Relaxed structures: In4GaB2As7

In In4GaB2As7, one In atom in 8 (site 2 of 2) was replaced by Ge or Hg. All runs used one cell of 28 atoms, in which the atoms and the lattice relaxed.

In4GaB2As7 (Imm2), relaxed in r2SCAN+D4:
{"group": "Imm2", "cell": {"a": 3.957, "b": 28.253, "c": 5.652}, "sites": [["As", "2b", 0, 0.5, 0.0132], ["As", "4d", 0, 0.0628, 0.9368], ["As", "4d", 0, 0.2138, 0.0415], ["As", "4d", 0, 0.3776, 0.0345], ["B", "4d", 0, 0.4395, 0.2329], ["Ga", "2a", 0, 0, 0.2407], ["In", "4d", 0, 0.1316, 0.2445], ["In", "4d", 0, 0.2959, 0.2578]]}

In4GaB2As7 (Imm2), relaxed in HSE06:
{"group": "Imm2", "cell": {"a": 3.961, "b": 28.283, "c": 5.68}, "sites": [["As", "2a", 0, 0, 0.0152], ["As", "4d", 0, 0.1224, 0.0343], ["As", "4d", 0, 0.2863, 0.0406], ["As", "4d", 0, 0.4369, 0.9359], ["B", "4d", 0, 0.0606, 0.2333], ["Ga", "2b", 0, 0.5, 0.2404], ["In", "4d", 0, 0.2042, 0.258], ["In", "4d", 0, 0.3684, 0.245]]}

Ge substituting for In (site 2 of 2) in In4GaB2As7 (Imm2), 1 in 8, relaxed in r2SCAN:
28
Lattice="-3.9431 0.0066 -5.6326 -3.9447 -0.0061 5.6337 1.9709 14.2391 2.8006" pbc="T T T"
As -1.984 12.459 -2.487
Ga -3.942 0.002 -1.363
In -3.942 3.737 -1.382
In -3.941 8.442 -1.429
As -3.95 6.089 -0.257
As -3.945 10.777 -0.206
As -3.945 1.784 0.349
As 0.001 1.769 0.353
In -5.907 5.823 1.377
In -1.988 5.826 1.368
In -5.926 10.483 1.428
In -1.965 10.483 1.427
B -5.919 1.721 1.49
B -1.971 1.721 1.493
As -5.91 3.482 2.609
As -1.975 3.488 2.606
As -5.917 -0.003 2.73
As -1.972 0.001 2.735
As -5.824 8.161 2.652
As -2.061 8.16 2.652
As -1.962 12.453 3.144
Ge -3.944 8.38 4.202
In -3.942 3.737 4.279
B -3.948 12.521 4.288
B 0.002 12.525 4.291
As -3.946 6.13 5.369
As -3.946 10.708 5.356
Ga -1.976 14.231 7.069

Ge substituting for In (site 2 of 2) in In4GaB2As7 (Imm2), 1 in 8, relaxed in PBEsol:
28
Lattice="-3.9207 0.0076 -5.6106 -3.9218 -0.0071 5.6114 1.9596 14.1639 2.787" pbc="T T T"
As -1.972 12.4 -2.466
In -3.92 3.713 -1.37
In -3.918 8.421 -1.423
As -3.928 6.066 -0.27
As -3.921 10.743 -0.207
As -3.922 1.769 0.362
As 0 1.76 0.364
In -5.866 5.772 1.376
In -1.982 5.779 1.363
In -5.889 10.431 1.427
In -1.954 10.427 1.426
Ga -1.959 14.164 1.424
B -5.884 1.697 1.474
B -1.961 1.706 1.477
As -5.876 3.441 2.599
As -1.966 3.456 2.596
As -5.794 8.11 2.631
As -2.047 8.109 2.634
As -1.959 0.004 2.717
As -1.951 12.389 3.144
Ga -3.924 -0.006 4.244
Ge -3.922 8.355 4.18
In -3.92 3.728 4.272
B -3.926 12.45 4.253
B 0.003 12.469 4.261
As -3.923 10.652 5.33
As -3.921 6.124 5.351
As -3.925 14.15 5.498

Hg substituting for In (site 2 of 2) in In4GaB2As7 (Imm2), 1 in 8, relaxed in r2SCAN:
28
Lattice="-3.8993 -0.0091 -5.7016 -3.8995 0.009 5.7018 1.9501 14.2548 2.8734" pbc="T T T"
As -1.941 12.444 -2.464
In -3.899 8.409 -1.46
In -3.898 3.739 -1.384
As -3.898 6.07 -0.24
As -3.899 10.738 -0.198
As -3.9 1.781 0.356
As 0.001 1.777 0.356
In -5.902 5.813 1.362
In -1.897 5.795 1.367
B -5.851 1.736 1.53
B -1.948 1.709 1.529
In -5.841 10.475 1.51
In -1.958 10.471 1.511
Ga -1.95 14.24 1.514
As -5.84 3.496 2.635
As -1.959 3.471 2.641
As -5.816 8.129 2.608
As -1.982 8.122 2.607
As -5.849 0.027 2.776
As -1.958 12.453 3.237
In -3.901 3.77 4.348
Hg -3.897 8.624 4.32
B 0.001 12.519 4.397
B -3.899 12.567 4.418
As -3.903 6.144 5.362
As -3.9 10.846 5.562
As 0 14.24 5.644
Ga -1.949 14.249 7.217

Hg substituting for In (site 2 of 2) in In4GaB2As7 (Imm2), 1 in 8, relaxed in PBEsol:
28
Lattice="-3.852 -0.009 -5.6958 -3.8512 0.009 5.6954 1.9264 14.2053 2.8703" pbc="T T T"
As -1.915 12.405 -2.452
In -3.851 8.402 -1.482
In -3.85 3.727 -1.367
As -3.85 6.062 -0.256
As -3.851 10.713 -0.212
As -3.853 1.766 0.364
As 0.001 1.763 0.366
In -5.836 5.778 1.366
In -1.869 5.756 1.372
B -5.779 1.72 1.517
B -1.925 1.69 1.516
In -5.761 10.434 1.522
In -1.942 10.428 1.523
Ga -1.928 14.185 1.506
As -1.937 3.44 2.631
As -5.765 3.469 2.624
As -5.71 8.09 2.608
As -1.989 8.08 2.607
As -5.777 0.029 2.764
As -1.937 12.412 3.243
Hg -3.848 8.625 4.345
In -3.853 3.758 4.363
B -3.851 12.534 4.402
B 0.001 12.482 4.38
As -3.856 6.145 5.335
As -3.851 10.835 5.567
As 0 14.187 5.626
Ga -1.923 14.195 7.203

Hg substituting for In (site 2 of 2) in In4GaB2As7 (Imm2), 1 in 8, relaxed in r2SCAN+D4:
28
Lattice="-3.8778 -0.0094 -5.684 -3.8777 0.0094 5.6839 1.9393 14.2145 2.8654" pbc="T T T"
As -1.929 12.411 -2.457
In -3.877 8.389 -1.453
In -3.876 3.728 -1.376
As -3.876 6.054 -0.243
As -3.877 10.709 -0.2
As -3.879 1.772 0.353
As 0.001 1.769 0.353
In -5.871 5.793 1.361
In -1.885 5.773 1.367
B -5.819 1.729 1.522
B -1.937 1.701 1.521
In -5.806 10.444 1.511
In -1.949 10.44 1.512
Ga -1.94 14.198 1.508
As -5.806 3.484 2.625
As -1.949 3.457 2.631
As -5.779 8.104 2.598
As -1.974 8.095 2.597
As -5.816 0.028 2.767
As -1.948 12.42 3.226
In -3.879 3.76 4.339
Hg -3.875 8.609 4.316
B -3.878 12.536 4.402
B 0.001 12.485 4.381
As -3.881 6.131 5.34
As -3.878 10.824 5.55
As 0 14.198 5.627
Ga -1.937 14.208 7.193

Hg substituting for In (site 2 of 2) in In4GaB2As7 (Imm2), 1 in 8, relaxed in HSE06:
28
Lattice="-3.8833 -0.0076 -5.7132 -3.8827 0.0076 5.7129 1.942 14.225 2.8756" pbc="T T T"
As -1.933 12.414 -2.47
In -3.883 8.402 -1.47
In -3.882 3.736 -1.379
As -3.881 6.063 -0.243
As -3.882 10.722 -0.202
As -3.884 1.78 0.36
As 0.001 1.776 0.361
In -5.874 5.803 1.373
In -1.892 5.786 1.378
B -5.826 1.731 1.527
B -1.94 1.706 1.527
In -1.946 10.448 1.51
In -5.82 10.452 1.509
Ga -1.942 14.208 1.511
As -5.815 3.486 2.638
As -1.951 3.463 2.643
As -5.788 8.115 2.614
As -1.976 8.108 2.614
As -5.824 0.024 2.77
As -1.949 12.422 3.243
Hg -3.881 8.594 4.327
In -3.884 3.761 4.364
B -3.883 12.537 4.415
B 0 12.493 4.396
As -3.885 6.128 5.38
As -3.882 10.819 5.561
As 0 14.21 5.641
Ga -1.941 14.215 7.225
